Computed properties of MgHfIrRh (F-43m)

This crystal was modelled from MgTiIrRh (F-43m) by replacing Ti by Hf.

Our DFT code relaxed the cell in r2SCAN, with our DFT code's soft PAW datasets, plane waves to 500 eV, Gaussian smearing of 0.1 eV. A copy was also relaxed with the hybrid HSE06 (our DFT code).

Computing times, on virtual CPUs of a shared AMD EPYC server
Method | k-points | One run
r2SCAN (our DFT code) | 11×11×11 | 36 s on 1 CPU
TPSS (Quantum ESPRESSO) | 11×11×11 | not given
HISS (our DFT code) | 9×9×9 | 30 s on 6 CPUs
HSE06 (our DFT code) | 9×9×9 | 32 s on 6 CPUs
One run is the wall time to compute the 4-atom cell from scratch, at fixed geometry with those k-points, plus any analysis of its bands, orbitals and charges, which differs between methods.

The plasma energy is the unscreened one, from the bands' slopes on the Fermi surface, which was sampled on a fine grid of its own, and not on the k-mesh. It is not the plasmon's energy, which is shifted by transitions between bands. Among metals that have been measured, Drude fits to optical data mostly come within 10% of such values for simple and noble metals. They are up to about 40% lower for transition metals and their compounds, and lower still for strongly correlated ones. Spin-orbit coupling can matter with Hf and Ir: in tests on metals with 5d elements, it lowered the plasma energy by 5% typically and 17% at most. The resistivity is only the part that phonons cause in a perfect, ordered crystal, by the Boltzmann equation with harmonic phonons and no thermal expansion. In tests, half of 74 compounds measured 1.1 to 2 times r2SCAN's value, or 1.2 to 2.1 times PBEsol's, in part from their defects. A quarter measured more, carbides often several times as much, and a few about a third less than was computed. Spin-orbit coupling is left out, and can matter with Hf or Ir: in tests with Ta, W, Re, Ir and Pt, leaving it out put the resistivity 4 to 36% low. HSE06 tends to make a metal's bands too wide and its moments too large, so a GGA is often nearer to measurement.

data_MgHfIrRh
_symmetry_space_group_name_H-M 'F-43m'
_symmetry_Int_Tables_number 216
_cell_length_a 6.34
_cell_length_b 6.34
_cell_length_c 6.34
_cell_angle_alpha 90
_cell_angle_beta 90
_cell_angle_gamma 90
loop_
_atom_site_label
_atom_site_fract_x
_atom_site_fract_y
_atom_site_fract_z
Mg1 0 0 0
Hf1 0 0 0.5
Rh1 0.25 0.25 0.25
Ir1 0.25 0.25 0.75

At 0 K, r2SCAN finds no imaginary vibration in a supercell of 256 atoms.

Formation energy (eV/atom): r2SCAN gives −0.914, HSE06 gives −1.028
Volume per atom (Å³): r2SCAN gives 15.92, HSE06 gives 15.85
Resistivity from phonons at 300 K (mean over directions), in μΩ cm: r2SCAN gives 9.12
Drude plasma energy (mean over directions), in eV: r2SCAN gives 2.32

It has no band gap in r2SCAN. It has none in HISS or HSE06 either. Local-orbital rev-vdW-DF2 in the program CP2K has no result, as it failed a test of convergence.